Crystal record: Mn2VB4 (P1)

This crystal was modelled from Mn3B4 (Immm) by replacing 33.3% of the Mn by V in an ordered pattern.

r2SCAN: meta-GGA DFT, gave the structure
PBEsol: plane-wave DFT, relaxed for itself

Computing times, on virtual CPUs of a shared AMD EPYC server
Method | k-points | One run
r2SCAN | 8×7×8 | 3.6 min on 4 CPUs
PBEsol | 8×7×8 | 4.1 min on 2 CPUs
PBEsol+DMFT (w2dynamics) | 8×8×6 | not given
One run is the wall time to compute the 14-atom cell from scratch, at fixed geometry with those k-points, plus any analysis of its bands, orbitals and charges, which differs between methods. DMFT's k-points and times are for primitive cells, which can have fewer atoms, and one run covers its bands and all the iterations of its loop.

r2SCAN tends to overstate a metal's moments. The formation energy's elemental references include antiferromagnetic fcc Mn. Bulk Mn2VB4 was computed with parallel spins. At its relaxed geometry under PBEsol, one antiparallel start ends within 15 meV per magnetic atom, so the true order is left open. That test may not hold for r2SCAN, which finds much larger moments.

Formation energy (eV/atom): r2SCAN gives −0.547, PBEsol gives −0.590
Spin moment per atom (μB): r2SCAN gives 0.69, PBEsol gives 0.31
Volume per atom (Å³): r2SCAN gives 8.31, PBEsol gives 7.86

It has no band gap in r2SCAN, and the states at the Fermi level are mainly Mn d and V d. The hybrid HISS in a DFT program has no result, as its electronic state failed the program's own checks. The hybrid HSE06 in a DFT program has no result, as its electronic state failed the program's own checks. Dynamical mean-field theory (PBEsol+DMFT in w2dynamics; U = 6 eV and J = 0.76 eV on Mn d; U = 4.9 eV and J = 0.64 eV on V d) describes the paramagnet at 600 K. Such results depend on U and J. The paramagnet is a bad metal, in which d electrons of Mn scatter too strongly to form quasiparticles, so it has no mass enhancement. It has unscreened d moments of up to 1.6 μB.

At 0 K, the machine-learned potential SevenNet-0 finds no imaginary vibration in a supercell of 56 atoms. Its r2SCAN energy of mixing from Mn3B4 and V3B4 in the Immm structure is +15 meV/atom.

The crystal is triclinic (P1). Its primitive cell in POSCAR format:
Mn2VB4
1.0
2.9544 3.0394 -0.0063
-2.9537 3.0387 -0.001
-1.483 -1.5276 6.4814
B Mn V
8 4 2
Direct
0.9329 0.4996 0.8667
0.4326 0.001 0.8668
0.5631 0.0002 0.132
0.0661 0.5015 0.1324
0.1119 0.2527 0.7177
0.6081 0.7463 0.7226
0.3931 0.2508 0.2798
0.8894 0.7469 0.2795
0.9985 0.9999 0.0001
0.9375 0.2492 0.3729
0.5662 0.2484 0.6273
0.0636 0.7515 0.6283
0.4992 0.5005 0.9986
0.4379 0.7514 0.3752